La2GeSiO7 (Cm)

La2GeSiO7 was derived from In2GeSiO7 (Cm; itself made from In2Ge2O7 by substitution) by replacing In by La.

The DFT code relaxed the cell in PBE, with the DFT code's soft PAW datasets, plane waves to 420 eV, Gaussian smearing of 0.02 eV. That geometry also served for the hybrid PBEsol0. A copy was also relaxed with the machine-learned potential MACE-MPA-0 and r2SCAN.

Computing times, on virtual CPUs of a shared Intel Xeon (Granite Rapids) server
Method | k-points | One run
PBE | 5×5×5 | 85 s on 1 CPU
r2SCAN | 5×5×5 | 53 s on 1 CPU
PBEsol0 | 3×3×3 | 4.2 min on 1 CPU
MACE-MPA-0 | n/a | under 1 s on 1 CPU
One run is the wall time to compute the 11-atom cell from scratch, at fixed geometry with those k-points, plus any analysis of its bands, orbitals and charges, which differs between methods.

data_La2GeSiO7
_symmetry_space_group_name_H-M 'Cm'
_symmetry_Int_Tables_number 8
_cell_length_a 7.381
_cell_length_b 9.642
_cell_length_c 4.928
_cell_angle_alpha 90
_cell_angle_beta 101.43
_cell_angle_gamma 90
loop_
_atom_site_label
_atom_site_fract_x
_atom_site_fract_y
_atom_site_fract_z
O1 0.2662 0.359 0.7698
O2 0.2386 0.1516 0.2229
O3 0.9888 0 0.4968
O4 0.6251 0 0.2958
O5 0.3744 0 0.73
Si1 0.7822 0 0.5845
Ge1 0.214 0 0.4141
La1 0.0029 0.304 0.9966

La has 6 O at 2.38 to 2.48 Å; Si has 4 O at 1.65 to 1.67 Å; Ge has 4 O at 1.76 to 1.79 Å.

Property | PBE | PBEsol0 | MACE-MPA-0 | r2SCAN
Band gap (eV) | 4.29 | 6.56 | n/a | 4.91
Formation energy (eV/atom) | −2.850 | n/a | −3.050 | −3.094
Volume per atom (Å³) | 15.62 | n/a | 15.56 | 15.26
Bulk modulus (GPa) | n/a | n/a | 104 | n/a
Harmonic-mean electron mass (m_e) | 0.560 | n/a | n/a | 0.547

In PBE the valence edge is mainly O p.

At 0 K, MACE-MPA-0 finds a vibration that is very soft or unstable.